Relaxed structures: FeNiI4

The amount of Te in a sheet of FeNiI4 was varied, by putting it in place of one I atom (next to 3 Ni) in cells of 36, 24 and 12 atoms. In each cell the atoms and the in-plane lattice relaxed.

A sheet of FeNiI4, spin-polarized, relaxed in PBEsol:
12
Lattice="13.3768 0 0 0 3.8598 0 0 0 16.3704" pbc="T T F"
I 6.11 2.895 6.434
I 2.762 0.965 6.692
I 9.457 0.965 6.701
I 12.802 2.895 6.709
Fe 5.255 0.965 8.171
Ni 11.697 0.965 8.192
Ni 1.68 2.895 8.179
Fe 8.122 2.895 8.199
I 0.575 0.965 9.662
I 3.92 2.895 9.669
I 10.614 2.895 9.678
I 7.266 0.965 9.936

Te substituting for I (next to 3 Ni) in a sheet of FeNiI4, 4.17% Te, spin-polarized, relaxed in PBEsol:
36
Lattice="13.1297 0 0 0 11.4967 0 0 0 16.3704" pbc="T T F"
I 5.998 2.855 6.308
I 5.998 10.558 6.308
I 5.981 6.706 6.42
I 2.713 0.958 6.566
I 2.719 4.781 6.634
I 2.719 8.632 6.634
I 12.522 2.89 6.667
I 12.533 6.706 6.738
I 12.522 10.523 6.667
I 9.243 0.958 6.794
I 9.221 4.768 6.814
I 9.221 8.645 6.814
Fe 5.438 0.958 8.147
Ni 1.669 2.858 8.084
Fe 5.273 4.699 8.146
Fe 5.273 8.714 8.146
Ni 1.669 10.555 8.084
Ni 11.468 0.958 8.182
Ni 11.455 4.776 8.243
Ni 1.68 6.706 8.156
Ni 11.455 8.637 8.243
Fe 7.747 2.75 8.283
Fe 7.891 6.706 8.276
Fe 7.747 10.663 8.283
Te 0.581 0.958 9.388
I 3.849 2.829 9.597
I 0.606 4.754 9.644
I 3.907 6.706 9.614
I 0.606 8.659 9.644
I 3.849 10.584 9.597
I 10.486 2.831 9.767
I 10.412 6.706 9.77
I 10.486 10.582 9.767
I 7.134 4.748 10.034
I 7.134 8.665 10.034
I 7.128 0.958 10.176

Te substituting for I (next to 3 Ni) in a sheet of FeNiI4, 6.25% Te, spin-polarized, relaxed in PBEsol:
24
Lattice="13.0781 0 0 0 7.6324 0 0 0 16.3704" pbc="T T F"
I 5.968 2.845 6.337
I 5.968 6.695 6.337
I 2.657 0.954 6.54
I 2.703 4.77 6.588
I 12.45 2.889 6.68
I 12.45 6.651 6.68
I 9.218 0.954 6.822
I 9.145 4.77 6.881
Ni 1.667 2.844 8.064
Fe 5.236 4.77 8.121
Ni 1.667 6.696 8.064
Fe 5.505 0.954 8.193
Ni 11.436 0.954 8.208
Fe 7.708 2.674 8.317
Ni 11.392 4.77 8.259
Fe 7.708 6.866 8.317
Te 0.603 0.954 9.391
I 3.848 2.831 9.57
I 0.627 4.77 9.615
I 3.848 6.71 9.57
I 10.465 2.826 9.81
I 10.465 6.715 9.81
I 7.102 4.77 9.993
I 7.107 0.954 10.277
